Relaxed structures: LaAgW2O8

A uniaxial stress strained LaAgW2O8 along [110]. Positive strain is tensile. The atoms and the rest of the lattice relaxed, so that the only stress is the imposed one.

LaAgW2O8 (I-4), relaxed in HSE06 (VASP):
{"group": "I-4", "cell": {"a": 5.421, "c": 11.645}, "sites": [["Ag", "2a", 0, 0, 0], ["La", "2d", 0, 0.5, 0.75], ["O", "8g", 0.1365, 0.2337, 0.5876], ["O", "8g", 0.152, 0.7342, 0.1684], ["W", "2b", 0, 0, 0.5], ["W", "2c", 0, 0.5, 0.25]]}

LaAgW2O8 (I-4), +0.5% uniaxial strain along [110], relaxed in HSE06 (VASP):
{"group": "C2", "cell": {"a": 7.653, "b": 11.627, "c": 5.423, "beta": 134.74}, "sites": [["Ag", "2a", 0, 0.9999, 0], ["La", "2b", 0, 0.25, 0.5], ["O", "4c", 0.136, 0.4125, 0.902], ["O", "4c", 0.152, 0.8316, 0.4182], ["O", "4c", 0.233, 0.5879, 0.3689], ["O", "4c", 0.2337, 0.6681, 0.8853], ["W", "2a", 0, 0.5004, 0], ["W", "2b", 0, 0.7493, 0.5]]}

LaAgW2O8 (I-4), +0.5% uniaxial strain along [110], relaxed in PBEsol (VASP):
{"group": "C2", "cell": {"a": 7.57, "b": 11.385, "c": 5.359, "beta": 134.63}, "sites": [["Ag", "2a", 0, 0.9996, 0], ["La", "2b", 0, 0.2501, 0.5], ["O", "4c", 0.1476, 0.4111, 0.9136], ["O", "4c", 0.156, 0.835, 0.4209], ["O", "4c", 0.2327, 0.5899, 0.3821], ["O", "4c", 0.2356, 0.6643, 0.8929], ["W", "2a", 0, 0.5011, 0], ["W", "2b", 0, 0.7485, 0.5]]}

LaAgW2O8 (I-4), +0.5% uniaxial strain along [110], relaxed in r2SCAN (VASP):
{"group": "C2", "cell": {"a": 7.625, "b": 11.533, "c": 5.402, "beta": 134.72}, "sites": [["Ag", "2a", 0, 0.9999, 0], ["La", "2b", 0, 0.25, 0.5], ["O", "4c", 0.1437, 0.4118, 0.9099], ["O", "4c", 0.1536, 0.8337, 0.4185], ["O", "4c", 0.2327, 0.5885, 0.3764], ["O", "4c", 0.235, 0.6662, 0.8885], ["W", "2a", 0, 0.5004, 0], ["W", "2b", 0, 0.7493, 0.5]]}

LaAgW2O8 (I-4), +1% uniaxial strain along [110], relaxed in HSE06 (VASP):
{"group": "C2", "cell": {"a": 7.64, "b": 11.608, "c": 5.427, "beta": 134.49}, "sites": [["Ag", "2a", 0, 0.9999, 0], ["La", "2b", 0, 0.2501, 0.5], ["O", "4c", 0.1357, 0.4125, 0.9014], ["O", "4c", 0.152, 0.8316, 0.4184], ["O", "4c", 0.2325, 0.5882, 0.3677], ["O", "4c", 0.2332, 0.6679, 0.8844], ["W", "2a", 0, 0.5008, 0], ["W", "2b", 0, 0.7488, 0.5]]}

LaAgW2O8 (I-4), +1% uniaxial strain along [110], relaxed in PBEsol (VASP):
{"group": "C2", "cell": {"a": 7.549, "b": 11.373, "c": 5.352, "beta": 134.25}, "sites": [["Ag", "2a", 0, 0.9993, 0], ["La", "2b", 0, 0.2502, 0.5], ["O", "4c", 0.1467, 0.4115, 0.9122], ["O", "4c", 0.1553, 0.8347, 0.4207], ["O", "4c", 0.2319, 0.5904, 0.382], ["O", "4c", 0.2355, 0.6639, 0.8936], ["W", "2a", 0, 0.5022, 0], ["W", "2b", 0, 0.7471, 0.5]]}

LaAgW2O8 (I-4), +1% uniaxial strain along [110], relaxed in r2SCAN (VASP):
{"group": "C2", "cell": {"a": 7.608, "b": 11.518, "c": 5.4, "beta": 134.42}, "sites": [["Ag", "2a", 0, 0.9997, 0], ["La", "2b", 0, 0.25, 0.5], ["O", "4c", 0.143, 0.412, 0.9089], ["O", "4c", 0.1534, 0.8336, 0.4186], ["O", "4c", 0.232, 0.5888, 0.3756], ["O", "4c", 0.2346, 0.666, 0.8881], ["W", "2a", 0, 0.5011, 0], ["W", "2b", 0, 0.7485, 0.5]]}

LaAgW2O8 (I-4), +1.5% uniaxial strain along [110], relaxed in HSE06 (VASP):
{"group": "C2", "cell": {"a": 7.628, "b": 11.589, "c": 5.43, "beta": 134.24}, "sites": [["Ag", "2a", 0, 0.9998, 0], ["La", "2b", 0, 0.2502, 0.5], ["O", "4c", 0.1354, 0.4126, 0.9008], ["O", "4c", 0.1521, 0.8317, 0.4188], ["O", "4c", 0.2319, 0.5884, 0.3665], ["O", "4c", 0.2327, 0.6676, 0.8834], ["W", "2a", 0, 0.5012, 0], ["W", "2b", 0, 0.7482, 0.5]]}

LaAgW2O8 (I-4), +1.5% uniaxial strain along [110], relaxed in PBEsol (VASP):
{"group": "C2", "cell": {"a": 7.527, "b": 11.357, "c": 5.344, "beta": 133.88}, "sites": [["Ag", "2a", 0, 0.999, 0], ["La", "2b", 0, 0.2504, 0.5], ["O", "4c", 0.1459, 0.4119, 0.9111], ["O", "4c", 0.1549, 0.8345, 0.4208], ["O", "4c", 0.231, 0.591, 0.382], ["O", "4c", 0.2353, 0.6635, 0.8941], ["W", "2a", 0, 0.5033, 0], ["W", "2b", 0, 0.7457, 0.5]]}

LaAgW2O8 (I-4), +1.5% uniaxial strain along [110], relaxed in r2SCAN (VASP):
{"group": "C2", "cell": {"a": 7.594, "b": 11.5, "c": 5.401, "beta": 134.13}, "sites": [["Ag", "2a", 0, 0.9996, 0], ["La", "2b", 0, 0.2501, 0.5], ["O", "4c", 0.1426, 0.4121, 0.9081], ["O", "4c", 0.1533, 0.8336, 0.4189], ["O", "4c", 0.2314, 0.5891, 0.3746], ["O", "4c", 0.2342, 0.6657, 0.8875], ["W", "2a", 0, 0.5016, 0], ["W", "2b", 0, 0.7478, 0.5]]}

LaAgW2O8 (I-4), +1.5% uniaxial strain along [110], other dimensions held, relaxed in HSE06 (VASP):
{"group": "C2", "cell": {"a": 7.667, "b": 11.644, "c": 5.462, "beta": 134.57}, "sites": [["Ag", "2a", 0, 0.0001, 0], ["La", "2b", 0, 0.2496, 0.5], ["O", "4c", 0.132, 0.412, 0.3648], ["O", "4c", 0.1495, 0.8318, 0.8825], ["O", "4c", 0.2331, 0.6688, 0.5816], ["O", "4c", 0.2341, 0.5873, 0.1003], ["W", "2a", 0, 0.4993, 0], ["W", "2b", 0, 0.7512, 0.5]]}

LaAgW2O8 (I-4), +1.5% uniaxial strain along [110], other dimensions held, relaxed in PBEsol (VASP):
{"group": "C2", "cell": {"a": 7.591, "b": 11.398, "c": 5.408, "beta": 134.57}, "sites": [["Ag", "2a", 0, 0.0004, 0], ["La", "2b", 0, 0.2495, 0.5], ["O", "4c", 0.1449, 0.4101, 0.3775], ["O", "4c", 0.1549, 0.8355, 0.8901], ["O", "4c", 0.234, 0.6653, 0.5786], ["O", "4c", 0.2341, 0.5889, 0.0886], ["W", "2a", 0, 0.4989, 0], ["W", "2b", 0, 0.7518, 0.5]]}

LaAgW2O8 (I-4), +1.5% uniaxial strain along [110], other dimensions held, relaxed in r2SCAN (VASP):
{"group": "C2", "cell": {"a": 7.639, "b": 11.552, "c": 5.442, "beta": 134.57}, "sites": [["Ag", "2a", 0, 0.0002, 0], ["La", "2b", 0, 0.2497, 0.5], ["O", "4c", 0.1399, 0.4114, 0.3722], ["O", "4c", 0.1514, 0.8336, 0.8861], ["O", "4c", 0.234, 0.588, 0.0927], ["O", "4c", 0.2341, 0.6667, 0.5811], ["W", "2a", 0, 0.4993, 0], ["W", "2b", 0, 0.7513, 0.5]]}
